Monoclinic Ba4SrMg3Si4 from first principles

Ba4SrMg3Si4 was modelled from BaSrSi (Pnma) by replacing 75% of the Sr by Mg in an ordered pattern.

Method
We optimised the atoms and lattice with plane-wave r2SCAN in VASP, keeping the symmetry. We then ran G0W0@r2SCAN (VASP) on the result. For comparison we relaxed it with PBEsol (VASP).

Computing times, on virtual CPUs of a shared Intel Xeon server
Method | k-points | One run
r2SCAN (VASP) | 3×5×3 | not given
PBEsol (VASP) | 3×5×3 | not given
LAK (VASP) | 3×5×3 | not given
revPBE0 (VASP) | 2×3×2 | not given
HSE06 (Quantum ESPRESSO) | 2×3×2 | 6.7 min on 16 CPUs
G0W0@r2SCAN (VASP) | 2×3×2 | not given
evGW@r2SCAN (VASP) | 1×2×1 | not given
One run is the wall time to compute the 12-atom cell from scratch, at fixed geometry with those k-points, plus any analysis of its bands, orbitals and charges, which differs between methods.

The G0W0@r2SCAN gap is rough, as its basis and k-mesh aren't fully converged.

Structure
Monoclinic, Pm (No. 6), with a = 8.294 Å, b = 4.838 Å, c = 8.997 Å, β = 91.3°
Si 1a (0.797, 0, 0.399), 1b (0.204, 1/2, 0.590), 1b (0.722, 1/2, 0.896), 1a (0.284, 0, 0.132)
Mg 1a (0.637, 0, 0.067), 1b (0.872, 1/2, 0.553), 1a (0.142, 0, 0.436)
Sr 1b (0.348, 1/2, 0.926)
Ba 1a (0.530, 0, 0.669), 1b (0.481, 1/2, 0.327), 1b (0.984, 1/2, 0.194), 1a (0.999, 0, 0.811)

Stability
At 0 K, PBEsol finds no imaginary vibration at the zone centre. Its r2SCAN energy of mixing from BaSrSi and BaMgSi in the Pnma structure is +22 meV/atom.

Properties
Property | Method and value
Band gap (eV) | r2SCAN gives 0.23, G0W0@r2SCAN gives 0.39, PBEsol gives 0.08
Formation energy (eV/atom) | r2SCAN gives −0.412, PBEsol gives −0.374
Volume per atom (Å³) | r2SCAN gives 30.08, PBEsol gives 28.68
Bulk modulus (GPa) | r2SCAN gives 30, PBEsol gives 36
Shear modulus (GPa) | r2SCAN gives 17, PBEsol gives 22

revPBE0 typically makes a semiconductor's gap 0.6 eV too wide. The hybrid revPBE0 in the program VASP disagrees on the band gap, giving 0.95 eV.